Relaxed structures: Pd9NiIn2

In Pd9NiIn2, every In atom was replaced by Cu, Ag, Sn or Sb. Each began in the structure of Pd9NiIn2, and the atoms and the lattice relaxed within its symmetry.

Pd9NiIn2 (P4/mmm), spin-polarized, relaxed in r2SCAN (VASP) (doubtful):
{"group": "P4/mmm", "cell": {"a": 3.966, "c": 11.744}, "sites": [["In", "2g", 0, 0, 0.3282], ["Ni", "1a", 0, 0, 0], ["Pd", "1c", 0.5, 0.5, 0], ["Pd", "2e", 0, 0.5, 0.5], ["Pd", "2h", 0.5, 0.5, 0.3266], ["Pd", "4i", 0, 0.5, 0.1548]]}

Pd9NiSb2 (P4/mmm), spin-polarized, unstable to distortion according to a learned potential, relaxed in r2SCAN (VASP):
{"group": "P4/mmm", "cell": {"a": 3.986, "c": 11.744}, "sites": [["Ni", "1a", 0, 0, 0], ["Pd", "1c", 0.5, 0.5, 0], ["Pd", "2e", 0, 0.5, 0.5], ["Pd", "2h", 0.5, 0.5, 0.3322], ["Pd", "4i", 0, 0.5, 0.1575], ["Sb", "2g", 0, 0, 0.3197]]}

Pd9NiAg2 (P4/mmm), held on the lattice of Pd9NiIn2, spin-polarized, relaxed in PBEsol (VASP):
{"group": "P4/mmm", "cell": {"a": 3.926, "c": 11.633}, "sites": [["Ag", "2g", 0, 0, 0.3289], ["Ni", "1a", 0, 0, 0], ["Pd", "1c", 0.5, 0.5, 0], ["Pd", "2e", 0, 0.5, 0.5], ["Pd", "2h", 0.5, 0.5, 0.3285], ["Pd", "4i", 0, 0.5, 0.1569]]}
